Relaxed structures: TaMoSe4

Sheets with different numbers of (100) layers were taken from layered TaMoSe4, stacked as in the bulk. Indices refer to the conventional cell of the ordered crystal (Cm). On the hexagonal axes of the simpler crystal in which Mo and Ta aren't told apart, (100) is of the type {0001}. Each sheet stands free in vacuum, and its atoms and in-plane lattice relaxed.

TaMoSe4 (Cm), relaxed in r2SCAN+D3(BJ):
{"group": "Cm", "cell": {"a": 13.012, "b": 3.379, "c": 11.694, "beta": 98.77}, "sites": [["Mo", "2a", 0.0009, 0, 0.6637], ["Mo", "2a", 0.4995, 0, 0.4172], ["Se", "2a", 0.1255, 0.5, 0.1039], ["Se", "2a", 0.1274, 0.5, 0.6032], ["Se", "2a", 0.1311, 0, 0.362], ["Se", "2a", 0.1319, 0, 0.8502], ["Se", "2a", 0.3673, 0.5, 0.3174], ["Se", "2a", 0.3702, 0.5, 0.8058], ["Se", "2a", 0.3736, 0, 0.5616], ["Se", "2a", 0.3741, 0, 0.0601], ["Ta", "2a", 0.0012, 0.5, 0.9077], ["Ta", "2a", 0.4993, 0.5, 0.1808]]}

TaMoSe4 (Cm), relaxed in rVV10:
{"group": "Cm", "cell": {"a": 13.117, "b": 3.43, "c": 11.876, "beta": 98.85}, "sites": [["Mo", "2a", 0.001, 0, 0.6638], ["Mo", "2a", 0.4995, 0, 0.417], ["Se", "2a", 0.127, 0.5, 0.1044], ["Se", "2a", 0.1288, 0.5, 0.6034], ["Se", "2a", 0.1325, 0, 0.3619], ["Se", "2a", 0.1336, 0, 0.8508], ["Se", "2a", 0.3657, 0.5, 0.3168], ["Se", "2a", 0.3688, 0.5, 0.8058], ["Se", "2a", 0.3722, 0, 0.5614], ["Se", "2a", 0.3725, 0, 0.0599], ["Ta", "2a", 0.0013, 0.5, 0.9081], ["Ta", "2a", 0.4992, 0.5, 0.1804]]}

A sheet of TaMoSe4 (Cm), 1 layer, relaxed in r2SCAN+D3(BJ):
12
Lattice="11.6949 0 0 0 3.3837 0 0 0 16.4713" pbc="T T F"
Se 7.713 0 6.54
Se 2.019 0 6.56
Se 4.888 1.692 6.605
Se 10.735 1.692 6.628
Mo 3.941 0 8.243
Ta 9.571 0 8.243
Ta 1.085 1.692 8.243
Mo 6.814 1.692 8.243
Se 2.019 0 9.926
Se 7.713 0 9.946
Se 4.888 1.692 9.88
Se 10.735 1.692 9.858

A sheet of TaMoSe4 (Cm), 1 layer, relaxed in rVV10:
12
Lattice="11.8521 0 0 0 3.4278 0 0 0 16.4713" pbc="T T F"
Se 2.044 0 6.527
Se 7.818 0 6.507
Se 4.953 1.714 6.573
Se 10.877 1.714 6.597
Mo 3.993 0 8.243
Ta 9.703 0 8.243
Ta 1.097 1.714 8.243
Mo 6.907 1.714 8.243
Se 4.953 1.714 9.912
Se 10.877 1.714 9.888
Se 2.044 0 9.959
Se 7.818 0 9.978

A sheet of TaMoSe4 (Cm), 2 layers, relaxed in r2SCAN+D3(BJ):
24
Lattice="11.6934 0 0 0 3.3815 0 0 0 22.9506" pbc="T T F"
Se 2.017 0 6.579
Se 7.708 0 6.557
Se 4.88 1.691 6.632
Se 10.735 1.691 6.638
Mo 3.934 0 8.272
Ta 9.572 0 8.256
Ta 1.082 1.691 8.266
Mo 6.811 1.691 8.265
Se 2.007 0 9.948
Se 4.886 1.691 9.902
Se 10.728 1.691 9.871
Se 7.719 0 9.955
Se 3.002 1.691 13.031
Se 8.709 1.691 12.996
Se 0.033 0 13.087
Se 5.87 0 13.069
Ta 2.07 0 14.71
Mo 7.802 0 14.693
Mo 4.927 1.691 14.703
Ta 10.564 1.691 14.697
Se 0.025 0 16.322
Se 5.88 0 16.338
Se 3.009 1.691 16.395
Se 8.703 1.691 16.397

A sheet of TaMoSe4 (Cm), 2 layers, relaxed in rVV10:
24
Lattice="11.8613 0 0 0 3.4282 0 0 0 22.9506" pbc="T T F"
Se 2.051 0 6.522
Se 7.827 0 6.502
Se 4.956 1.714 6.577
Se 10.893 1.714 6.581
Mo 3.996 0 8.249
Ta 9.722 0 8.23
Ta 1.1 1.714 8.24
Mo 6.916 1.714 8.242
Se 4.962 1.714 9.91
Se 10.886 1.714 9.878
Se 2.039 0 9.956
Se 7.84 0 9.963
Se 3.036 1.714 13.023
Se 8.832 1.714 12.986
Se 0.026 0 13.081
Se 5.946 0 13.061
Ta 2.093 0 14.738
Mo 7.909 0 14.716
Mo 4.991 1.714 14.727
Ta 10.713 1.714 14.721
Se 0.017 0 16.377
Se 5.958 0 16.393
Se 3.046 1.714 16.455
Se 8.822 1.714 16.452
